Relaxed structures: SnSb2Te4

A uniaxial stress strained SnSb2Te4 along [1-100]. Positive strain is tensile. The atoms and the rest of the lattice relaxed, so that the only stress is the imposed one.

SnSb2Te4 (R-3m), -0.5% uniaxial strain along [1-100], relaxed in r2SCAN+rVV10 (our DFT code):
{"group": "C2/m", "cell": {"a": 7.466, "b": 4.338, "c": 14.303, "beta": 100.18}, "sites": [["Sb", "4i", 0.0752, 0.5, 0.7253], ["Sn", "2a", 0, 0, 0], ["Te", "4i", 0.1309, 0, 0.3926], ["Te", "4i", 0.2112, 0.5, 0.1336]]}

SnSb2Te4 (R-3m), -0.5% uniaxial strain along [1-100], relaxed in rVV10 (our DFT code):
{"group": "C2/m", "cell": {"a": 7.648, "b": 4.443, "c": 14.252, "beta": 100.48}, "sites": [["Sb", "4i", 0.0731, 0.5, 0.7191], ["Sn", "2a", 0, 0, 0], ["Te", "4i", 0.1338, 0, 0.4011], ["Te", "4i", 0.2124, 0.5, 0.1372]]}

SnSb2Te4 (R-3m), -1% uniaxial strain along [1-100], relaxed in r2SCAN+rVV10 (our DFT code):
{"group": "C2/m", "cell": {"a": 7.429, "b": 4.344, "c": 14.336, "beta": 100.28}, "sites": [["Sb", "4i", 0.0756, 0.5, 0.7254], ["Sn", "2a", 0, 0, 0], ["Te", "4i", 0.1308, 0, 0.3925], ["Te", "4i", 0.2111, 0.5, 0.1336]]}

SnSb2Te4 (R-3m), -1% uniaxial strain along [1-100], relaxed in rVV10 (our DFT code):
{"group": "C2/m", "cell": {"a": 7.61, "b": 4.448, "c": 14.285, "beta": 100.59}, "sites": [["Sb", "4i", 0.0732, 0.5, 0.7191], ["Sn", "2a", 0, 0, 0], ["Te", "4i", 0.1339, 0, 0.4011], ["Te", "4i", 0.2125, 0.5, 0.1372]]}

SnSb2Te4 (R-3m), -1.5% uniaxial strain along [1-100], relaxed in rVV10 (our DFT code):
{"group": "C2/m", "cell": {"a": 7.571, "b": 4.454, "c": 14.319, "beta": 100.7}, "sites": [["Sb", "4i", 0.0733, 0.5, 0.7192], ["Sn", "2a", 0, 0, 0], ["Te", "4i", 0.134, 0, 0.401], ["Te", "4i", 0.2125, 0.5, 0.1371]]}

SnSb2Te4 (R-3m), -1.5% uniaxial strain along [1-100], relaxed in LDA (VASP):
{"group": "C2/m", "cell": {"a": 7.338, "b": 4.319, "c": 13.8, "beta": 100.72}, "sites": [["Sb", "4i", 0.0732, 0.5, 0.7189], ["Sn", "2a", 0, 0, 0], ["Te", "4i", 0.1348, 0, 0.4049], ["Te", "4i", 0.2123, 0.5, 0.1376]]}

SnSb2Te4 (R-3m), -1.5% uniaxial strain along [1-100], other dimensions held, relaxed in r2SCAN+rVV10 (our DFT code):
{"group": "C2/m", "cell": {"a": 7.391, "b": 4.332, "c": 14.259, "beta": 99.95}, "sites": [["Sb", "4i", 0.0781, 0.5, 0.7245], ["Sn", "2a", 0, 0, 0], ["Te", "4i", 0.1275, 0, 0.3941], ["Te", "4i", 0.2102, 0.5, 0.1342]]}

SnSb2Te4 (R-3m), -1.5% uniaxial strain along [1-100], other dimensions held, relaxed in rVV10 (our DFT code):
{"group": "C2/m", "cell": {"a": 7.571, "b": 4.438, "c": 14.209, "beta": 100.23}, "sites": [["Sb", "4i", 0.0748, 0.5, 0.7186], ["Sn", "2a", 0, 0, 0], ["Te", "4i", 0.1316, 0, 0.4023], ["Te", "4i", 0.2119, 0.5, 0.1375]]}
